Relaxed structures: TiO2

A uniaxial stress strained TiO2 along [001]. Positive strain is tensile. The atoms and the rest of the lattice relaxed, so that the only stress is the imposed one.

TiO2 (Fd-3m), -0.8% uniaxial strain along [001], relaxed in PBE (VASP):
{"group": "I4_1/amd", "origin": 2, "cell": {"a": 5.963, "c": 8.337}, "sites": [["O", "8c", 0, 0, 0], ["Ti", "4a", 0, 0.25, 0.875]]}

TiO2 (Fd-3m), -1.6% uniaxial strain along [001], relaxed in PBE (VASP):
{"group": "I4_1/amd", "origin": 2, "cell": {"a": 5.984, "c": 8.27}, "sites": [["O", "8c", 0, 0, 0], ["Ti", "4a", 0, 0.25, 0.875]]}

TiO2 (Fd-3m), -2.4% uniaxial strain along [001], relaxed in PBE (VASP):
{"group": "I4_1/amd", "origin": 2, "cell": {"a": 6.004, "c": 8.202}, "sites": [["O", "8c", 0, 0, 0], ["Ti", "4a", 0, 0.25, 0.875]]}

TiO2 (Fd-3m), -2.4% uniaxial strain along [001], other dimensions held, relaxed in PBE (VASP):
{"group": "I4_1/amd", "origin": 2, "cell": {"a": 5.943, "c": 8.202}, "sites": [["O", "8c", 0, 0, 0], ["Ti", "4a", 0, 0.25, 0.875]]}
